Relaxed structures: WGeSi

Films of WGeSi with (110) faces were cut to different thicknesses. Each has the bulk's composition, and bare surfaces. The in-plane lattice was held at the bulk's, and all atoms relaxed.

The (110) surface of WGeSi (I4mm), 6.9 Å film, relaxed in PBE (GPAW):
9
Lattice="4.6625 0.0001 0 -2.3176 4.0298 0 0 0 17.6045" pbc="T T F"
Ge 1.247 3.399 6.245
Si 1.115 0.641 6.489
W -1.135 2.029 6.668
Ge 2.308 1.327 8.802
Si -0.006 2.678 8.802
W 2.306 4.008 8.802
W -1.135 2.029 10.936
Si 1.115 0.641 11.115
Ge 1.247 3.399 11.359

The (110) surface of WGeSi (I4mm), 9.2 Å film, relaxed in PBE (GPAW):
12
Lattice="4.6625 0.0001 0 -2.3176 4.0298 0 0 0 19.9067" pbc="T T F"
Ge 1.242 3.396 6.261
Si 1.108 0.637 6.457
W -1.132 2.03 6.617
W 0.002 0.001 8.823
Ge 2.322 1.335 8.772
Si -0.011 2.675 8.768
Si 1.148 0.66 11.139
W -1.157 2.016 11.084
Ge 1.163 3.35 11.135
W 0.027 0.016 13.29
Si -0.051 2.652 13.45
Ge 2.401 1.381 13.646

The (110) surface of WGeSi (I4mm), 11.5 Å film, relaxed in PBE (GPAW):
15
Lattice="4.6625 0.0001 0 -2.3176 4.0298 0 0 0 22.2089" pbc="T T F"
Ge 1.246 3.398 6.251
Si 1.111 0.639 6.464
W -1.131 2.031 6.605
Si -0.009 2.676 8.741
W 0.005 0.003 8.828
Ge 2.33 1.34 8.762
Si 1.13 0.65 11.104
W -1.147 2.022 11.104
Ge 1.161 3.349 11.104
W 0.005 0.003 13.381
Ge 2.33 1.34 13.447
Si -0.009 2.676 13.468
W -1.131 2.031 15.604
Si 1.111 0.639 15.745
Ge 1.246 3.398 15.958
